Relaxed structures: ZrSeTe

In ZrSeTe, every Zr atom was replaced by Ti, Sn or Hf. Each began in the structure of ZrSeTe, and the atoms and the lattice relaxed within its symmetry.

SnSeTe (P3m1), relaxed in PBE+D3(BJ):
{"group": "P3m1", "cell": {"a": 4.058, "c": 5.756}, "sites": [["Se", "1a", 0, 0, 0.2862], ["Sn", "1c", "2/3", "1/3", 0.0123], ["Te", "1b", "1/3", "2/3", 0.7015]]}

SnSeTe (P3m1), held on the lattice of ZrSeTe, relaxed in PBE+D3(BJ):
{"group": "P3m1", "cell": {"a": 3.801, "c": 6.346}, "sites": [["Se", "1a", 0, 0, 0.2753], ["Sn", "1c", "2/3", "1/3", 0.0178], ["Te", "1b", "1/3", "2/3", 0.707]]}
